Computed properties of Nb2Si2CGe3 (Amm2)

This crystal was derived from Sn2Si2CGe3 (Amm2; itself made from SiGe by substitution) by replacing Sn by Nb.

GPAW relaxed the cell in PBEsol, with GPAW's PBE PAW data sets, plane waves to 550 eV, Gaussian smearing of 0.1 eV. A copy was also relaxed with the machine-learned potential PET-OMat-S.

Computing times, on virtual CPUs of a shared server
Method | k-points | One run
PBEsol (GPAW) | 10×6×6 | 2.3 min on 6 CPUs
PET-OMat-S | n/a | under 1 s on 1 CPU
One run is the wall time to compute the 8-atom cell from scratch, at fixed geometry with those k-points, plus any analysis of its bands, orbitals and charges, which differs between methods.

The cell's proportions changed by 28% as it relaxed. A machine-learned potential finds that this structure, once disturbed, distorts and gains at least 314 meV per atom. The density of states is a broadened average over interpolated bands, and can be 20% or more from the value at the Fermi level itself. The formation energy's elemental references include diamond-cubic C.

data_Nb2Si2CGe3
_symmetry_space_group_name_H-M 'Amm2'
_symmetry_Int_Tables_number 38
_cell_length_a 3.635
_cell_length_b 6.62
_cell_length_c 12.25
_cell_angle_alpha 90
_cell_angle_beta 90
_cell_angle_gamma 90
loop_
_atom_site_label
_atom_site_fract_x
_atom_site_fract_y
_atom_site_fract_z
C1 0 0 0.6478
Si1 0 0.2777 0.2417
Ge1 0.5 0.1867 0.3612
Ge2 0 0 0.1152
Nb1 0.5 0 0.5555
Nb2 0.5 0 0.9758

At 0 K, PET-OMat-S finds it unstable, with imaginary vibration at the zone centre (down to 88i cm⁻¹). In PBEsol it is unstable against its elements.

Method | Formation energy (eV/atom) | Volume per atom (Å³) | Density of states at E_F (states/eV per atom)
PBEsol | 0.469 | 18.42 | 0.64
PET-OMat-S | 0.451 | 18.99 | n/a

It has no band gap in PBEsol, and the states at the Fermi level are mainly Nb d.